Trigonal AuAg2InSn4 from first principles

AuAg2InSn4 was derived from AuCu2InSn4 (P-3m1; itself made from AuSn by substitution) by replacing Cu by Ag.

We optimised the atoms and lattice with plane-wave r2SCAN in our DFT code, keeping the symmetry. For comparison we relaxed it with PBEsol (our DFT code) and the machine-learned potential MACE-MPA-0.

Computing times, on virtual CPUs of a shared AMD EPYC server
Method | k-points | One run
r2SCAN (our DFT code) | 11×11×4 | 82 s on 1 CPU
r2SCAN (VASP) | 11×11×4 | not given
PBEsol (our DFT code) | 11×11×4 | 46 s on 1 CPU
r2SCAN (our DFT code, second run) | 11×11×4 | 45 s on 1 CPU
HSE06 (our DFT code) | 9×9×3 | 41 s on 8 CPUs
MACE-MPA-0 | n/a | under 1 s on 1 CPU
One run is the wall time to compute the 8-atom cell from scratch, at fixed geometry with those k-points, plus any analysis of its bands, orbitals and charges, which differs between methods.

A machine-learned potential finds that this structure, once disturbed, distorts and gains at least 19 meV per atom. The density of states is a broadened average over interpolated bands, and can be 20% or more from the value at the Fermi level itself.

The crystal is trigonal (P-3m1). Its primitive cell in POSCAR format:
AuAg2InSn4
1.0
4.4836 0 0
-2.2418 3.8829 0
0 0 11.2295
Ag In Sn Au
2 1 4 1
Direct
0 0 0.7529
0 0 0.2471
0 0 0.5
0.6667 0.3333 0.1159
0.3333 0.6667 0.8841
0.6667 0.3333 0.6434
0.3333 0.6667 0.3566
0 0 0

Property | r2SCAN | PBEsol | MACE-MPA-0
Formation energy (eV/atom) | 0.047 | −0.034 | −0.014
Volume per atom (Å³) | 24.44 | 23.85 | 25.46
Bulk modulus (GPa) | n/a | 70 | 50
Density of states at E_F (states/eV per atom) | 0.45 | 0.46 | n/a
Highest phonon at Γ (cm⁻¹) | n/a | 175 | 140

It has no band gap in r2SCAN. It has none in HSE06 either. r2SCAN-L in the program VASP has no result, as it failed a test of convergence.

At 0 K, PBEsol finds no imaginary vibration at the zone centre. In r2SCAN it is unstable against its elements.